Relaxed structures: La4NS3Cl3

In La4NS3Cl3, one N atom in 4 was replaced by P, Ge or As. All runs used one cell of 44 atoms, in which the atoms and the lattice relaxed.

P substituting for N in La4NS3Cl3 (P63mc), 1 in 4, relaxed in r2SCAN:
{"group": "P3m1", "cell": {"a": 9.569, "c": 14.185}, "sites": [["Cl", "3d", 0.1304, 0.2609, 0.0373], ["Cl", "3d", 0.1321, 0.2642, 0.5297], ["Cl", "3d", 0.2634, 0.1317, 0.7829], ["Cl", "3d", 0.2657, 0.1329, 0.2911], ["La", "1b", "1/3", "2/3", 0.4965], ["La", "1b", "1/3", "2/3", 0.9726], ["La", "1c", "2/3", "1/3", 0.2492], ["La", "1c", "2/3", "1/3", 0.7539], ["La", "3d", 0.1894, 0.3788, 0.2399], ["La", "3d", 0.2009, 0.4018, 0.7231], ["La", "3d", 0.4043, 0.2021, 0.9825], ["La", "3d", 0.4071, 0.2035, 0.4838], ["N", "1b", "1/3", "2/3", 0.6681], ["N", "1c", "2/3", "1/3", 0.4269], ["N", "1c", "2/3", "1/3", 0.9227], ["P", "1b", "1/3", "2/3", 0.1609], ["S", "3d", 0.0573, 0.5286, 0.8604], ["S", "3d", 0.0628, 0.5314, 0.3697], ["S", "3d", 0.5322, 0.0644, 0.6199], ["S", "3d", 0.5374, 0.0748, 0.12]]}

P substituting for N in La4NS3Cl3 (P63mc), 1 in 4, relaxed in PBEsol:
{"group": "P3m1", "cell": {"a": 9.416, "c": 14.003}, "sites": [["Cl", "3d", 0.1321, 0.2643, 0.0367], ["Cl", "3d", 0.1333, 0.2665, 0.529], ["Cl", "3d", 0.2658, 0.1329, 0.7828], ["Cl", "3d", 0.2698, 0.1349, 0.2908], ["La", "1b", "1/3", "2/3", 0.4968], ["La", "1b", "1/3", "2/3", 0.9719], ["La", "1c", "2/3", "1/3", 0.2505], ["La", "1c", "2/3", "1/3", 0.7548], ["La", "3d", 0.1888, 0.3776, 0.2396], ["La", "3d", 0.2, 0.4, 0.7231], ["La", "3d", 0.4026, 0.2013, 0.9831], ["La", "3d", 0.4052, 0.2026, 0.4842], ["N", "1b", "1/3", "2/3", 0.6687], ["N", "1c", "2/3", "1/3", 0.4271], ["N", "1c", "2/3", "1/3", 0.9238], ["P", "1b", "1/3", "2/3", 0.1602], ["S", "3d", 0.0539, 0.5269, 0.86], ["S", "3d", 0.0611, 0.5305, 0.3694], ["S", "3d", 0.531, 0.0619, 0.62], ["S", "3d", 0.5359, 0.0719, 0.1206]]}

Ge substituting for N in La4NS3Cl3 (P63mc), 1 in 4, spin-polarized, relaxed in r2SCAN:
{"group": "P3m1", "cell": {"a": 9.558, "c": 14.264}, "sites": [["Cl", "3d", 0.1297, 0.2593, 0.0375], ["Cl", "3d", 0.1319, 0.2638, 0.5293], ["Cl", "3d", 0.2624, 0.1312, 0.783], ["Cl", "3d", 0.267, 0.1335, 0.293], ["Ge", "1b", "1/3", "2/3", 0.1537], ["La", "1b", "1/3", "2/3", 0.4962], ["La", "1b", "1/3", "2/3", 0.9625], ["La", "1c", "2/3", "1/3", 0.251], ["La", "1c", "2/3", "1/3", 0.7559], ["La", "3d", 0.1885, 0.377, 0.2425], ["La", "3d", 0.2004, 0.4007, 0.7211], ["La", "3d", 0.4036, 0.2018, 0.9835], ["La", "3d", 0.4074, 0.2037, 0.4847], ["N", "1b", "1/3", "2/3", 0.6676], ["N", "1c", "2/3", "1/3", 0.4274], ["N", "1c", "2/3", "1/3", 0.9244], ["S", "3d", 0.0523, 0.5262, 0.8574], ["S", "3d", 0.0623, 0.5312, 0.3706], ["S", "3d", 0.5324, 0.0648, 0.62], ["S", "3d", 0.5365, 0.073, 0.1216]]}

Ge substituting for N in La4NS3Cl3 (P63mc), 1 in 4, spin-polarized, relaxed in PBEsol:
{"group": "P3m1", "cell": {"a": 9.4, "c": 14.082}, "sites": [["Cl", "3d", 0.1315, 0.2629, 0.0369], ["Cl", "3d", 0.1331, 0.2662, 0.5284], ["Cl", "3d", 0.2643, 0.1321, 0.7832], ["Cl", "3d", 0.271, 0.1355, 0.2928], ["Ge", "1b", "1/3", "2/3", 0.152], ["La", "1b", "1/3", "2/3", 0.4964], ["La", "1b", "1/3", "2/3", 0.9607], ["La", "1c", "2/3", "1/3", 0.2525], ["La", "1c", "2/3", "1/3", 0.757], ["La", "3d", 0.1879, 0.3757, 0.242], ["La", "3d", 0.1993, 0.3987, 0.721], ["La", "3d", 0.4019, 0.201, 0.9844], ["La", "3d", 0.4054, 0.2027, 0.4851], ["N", "1b", "1/3", "2/3", 0.6682], ["N", "1c", "2/3", "1/3", 0.4277], ["N", "1c", "2/3", "1/3", 0.9257], ["S", "3d", 0.0481, 0.524, 0.857], ["S", "3d", 0.0606, 0.5303, 0.3702], ["S", "3d", 0.5312, 0.0623, 0.6202], ["S", "3d", 0.5345, 0.0691, 0.1225]]}

As substituting for N in La4NS3Cl3 (P63mc), 1 in 4, relaxed in r2SCAN:
{"group": "P3m1", "cell": {"a": 9.59, "c": 14.215}, "sites": [["As", "1b", "1/3", "2/3", 0.1583], ["Cl", "3d", 0.1298, 0.2596, 0.0384], ["Cl", "3d", 0.1322, 0.2644, 0.529], ["Cl", "3d", 0.2636, 0.1318, 0.7826], ["Cl", "3d", 0.2671, 0.1336, 0.2922], ["La", "1b", "1/3", "2/3", 0.4962], ["La", "1b", "1/3", "2/3", 0.9673], ["La", "1c", "2/3", "1/3", 0.2489], ["La", "1c", "2/3", "1/3", 0.7548], ["La", "3d", 0.188, 0.3759, 0.2422], ["La", "3d", 0.2008, 0.4016, 0.722], ["La", "3d", 0.4045, 0.2023, 0.9831], ["La", "3d", 0.408, 0.204, 0.4846], ["N", "1b", "1/3", "2/3", 0.6676], ["N", "1c", "2/3", "1/3", 0.4277], ["N", "1c", "2/3", "1/3", 0.9228], ["S", "3d", 0.0561, 0.528, 0.8586], ["S", "3d", 0.063, 0.5315, 0.37], ["S", "3d", 0.5323, 0.0645, 0.6199], ["S", "3d", 0.5385, 0.0769, 0.12]]}

As substituting for N in La4NS3Cl3 (P63mc), 1 in 4, relaxed in PBEsol:
{"group": "P3m1", "cell": {"a": 9.435, "c": 14.033}, "sites": [["As", "1b", "1/3", "2/3", 0.1572], ["Cl", "3d", 0.1313, 0.2627, 0.0379], ["Cl", "3d", 0.1333, 0.2667, 0.5282], ["Cl", "3d", 0.266, 0.133, 0.7825], ["Cl", "3d", 0.2716, 0.1358, 0.2919], ["La", "1b", "1/3", "2/3", 0.4965], ["La", "1b", "1/3", "2/3", 0.966], ["La", "1c", "2/3", "1/3", 0.2503], ["La", "1c", "2/3", "1/3", 0.7557], ["La", "3d", 0.1873, 0.3747, 0.242], ["La", "3d", 0.1998, 0.3997, 0.7218], ["La", "3d", 0.4028, 0.2014, 0.9839], ["La", "3d", 0.406, 0.203, 0.485], ["N", "1b", "1/3", "2/3", 0.6682], ["N", "1c", "2/3", "1/3", 0.428], ["N", "1c", "2/3", "1/3", 0.9241], ["S", "3d", 0.0523, 0.5262, 0.8581], ["S", "3d", 0.0614, 0.5307, 0.3697], ["S", "3d", 0.531, 0.062, 0.62], ["S", "3d", 0.537, 0.074, 0.1207]]}
